Computed properties of NiAlInO4 (Imma)

NiAlInO4 was derived from NiAl2O4 (Fd-3m) by replacing 50% of the Al by In in an ordered pattern.

Method
VASP relaxed the cell in r2SCAN, with PBE PAW potentials (O, Al, Ni, In_d), a 520 eV cutoff, Gaussian smearing of 0.1 eV. That geometry also served for the hybrid HSE06 (VASP). A copy was also relaxed with PBEsol (VASP) and the machine-learned potential CHGNet 0.3.0.

Computing times, on virtual CPUs of a shared Intel Xeon server
Method | k-points | One run
r2SCAN (VASP) | 7×7×7 | not given
PBEsol (VASP) | 7×7×7 | not given
HSE06 (VASP) | 4×4×4 | not given
CHGNet 0.3.0 | n/a | under 1 s on 1 CPU
PBEsol+DMFT (w2dynamics) | 8×8×8 | 15 min on 8 CPUs
One run is the wall time to compute the 14-atom cell from scratch, at fixed geometry with those k-points, plus any analysis of its bands, orbitals and charges, which differs between methods. DMFT's k-points and times are for primitive cells, which can have fewer atoms, and one run covers its bands and all the iterations of its loop.

The density of states is a broadened average over interpolated bands, and can be 20% or more from the value at the Fermi level itself. Bulk NiAlInO4 was computed with parallel spins. At its relaxed geometry under PBEsol, one antiparallel start ends within 15 meV per magnetic atom, so the true order is left open.

Properties
Property | Method and value
Band gap (eV) | r2SCAN gives 1.41, HSE06 gives 3.52, PBEsol gives 0.00
Formation energy (eV/atom) | r2SCAN gives −2.060, PBEsol gives −1.750
Spin moment per atom (μB) | r2SCAN gives 0.29, HSE06 gives 0.29, PBEsol gives 0.29
Volume per atom (Å³) | r2SCAN gives 11.03, PBEsol gives 10.96, CHGNet 0.3.0 gives 11.44
Bulk modulus (GPa) | CHGNet 0.3.0 gives 139
Density of states within 0.4 eV of E_F (states/eV per atom) | PBEsol gives 0.33

In r2SCAN the valence edge is mainly Ni d and O p; the conduction edge is mainly Ni d. Dynamical mean-field theory (PBEsol+DMFT in w2dynamics; U = 8.9 eV and J = 0.93 eV on Ni d; a static U of 8 eV on O p) describes the paramagnet at 600 K. Such results depend on U and J, and a gap is typically 0.6 eV off. The paramagnet is an insulator, whose gap is set by a wide band with few states. It has a gap of about 3.8 eV and unscreened d moments of up to 1.9 μB.

Stability
At 0 K, CHGNet 0.3.0 finds no imaginary vibration at the zone centre. Its r2SCAN energy of mixing from NiAl2O4 and NiIn2O4 in the Fd-3m structure is −15 meV/atom.

Structure
Orthorhombic, Imma (No. 74), with a = 5.838 Å, b = 6.258 Å, c = 8.454 Å
O 8i (0.247, 3/4, 0.022), 8h (0, 0.041, 0.747)
Al 4d (1/4, 1/4, 3/4)
In 4a (0, 0, 0)
Ni 4e (0, 1/4, 0.370)